Relaxed structures: BaAl2B2O7

In BaAl2B2O7, every Ba atom was replaced by Sr or Pb. Each began in the structure of BaAl2B2O7, and the atoms and the lattice relaxed within its symmetry.

BaAl2B2O7 (R32), relaxed in r2SCAN+rVV10 (VASP):
{"group": "R32", "cell": {"a": 5.02, "c": 24.359}, "sites": [["Al", "6c", 0, 0, 0.4311], ["B", "6c", 0, 0, 0.2637], ["Ba", "3a", 0, 0, 0], ["O", "3b", 0, 0, 0.5], ["O", "18f", 0.0264, 0.5738, 0.9333]]}

SrAl2B2O7 (R32), relaxed in r2SCAN+rVV10 (VASP):
{"group": "R32", "cell": {"a": 4.901, "c": 24.018}, "sites": [["Al", "6c", 0, 0, 0.4301], ["B", "6c", 0, 0, 0.2653], ["O", "3b", 0, 0, 0.5], ["O", "18f", 0.0288, 0.6077, 0.9344], ["Sr", "3a", 0, 0, 0]]}

PbAl2B2O7 (R32), relaxed in PBEsol (VASP):
{"group": "R32", "cell": {"a": 4.935, "c": 24.185}, "sites": [["Al", "6c", 0, 0, 0.4304], ["B", "6c", 0, 0, 0.265], ["O", "3b", 0, 0, 0.5], ["O", "18f", 0.0297, 0.6076, 0.9338], ["Pb", "3a", 0, 0, 0]]}

PbAl2B2O7 (R32), relaxed in r2SCAN+rVV10 (VASP):
{"group": "R32", "cell": {"a": 4.914, "c": 24.045}, "sites": [["Al", "6c", 0, 0, 0.4302], ["B", "6c", 0, 0, 0.2651], ["O", "3b", 0, 0, 0.5], ["O", "18f", 0.0292, 0.6065, 0.934], ["Pb", "3a", 0, 0, 0]]}

SrAl2B2O7 (R32), held on the lattice of BaAl2B2O7, relaxed in r2SCAN (VASP):
{"group": "R32", "cell": {"a": 5.027, "c": 24.466}, "sites": [["Al", "6c", 0, 0, 0.4305], ["B", "6c", 0, 0, 0.2648], ["O", "3b", 0, 0, 0.5], ["O", "18f", 0.0292, 0.5939, 0.9339], ["Sr", "3a", 0, 0, 0]]}

SrAl2B2O7 (R32), held on the lattice of BaAl2B2O7, relaxed in PBEsol (VASP):
{"group": "R32", "cell": {"a": 5.017, "c": 24.505}, "sites": [["Al", "6c", 0, 0, 0.4305], ["B", "6c", 0, 0, 0.2651], ["O", "3b", 0, 0, 0.5], ["O", "18f", 0.0296, 0.5996, 0.9342], ["Sr", "3a", 0, 0, 0]]}

SrAl2B2O7 (R32), held on the lattice of BaAl2B2O7, relaxed in r2SCAN+rVV10 (VASP):
{"group": "R32", "cell": {"a": 5.02, "c": 24.359}, "sites": [["Al", "6c", 0, 0, 0.4303], ["B", "6c", 0, 0, 0.2651], ["O", "3b", 0, 0, 0.5], ["O", "18f", 0.0291, 0.5948, 0.9342], ["Sr", "3a", 0, 0, 0]]}
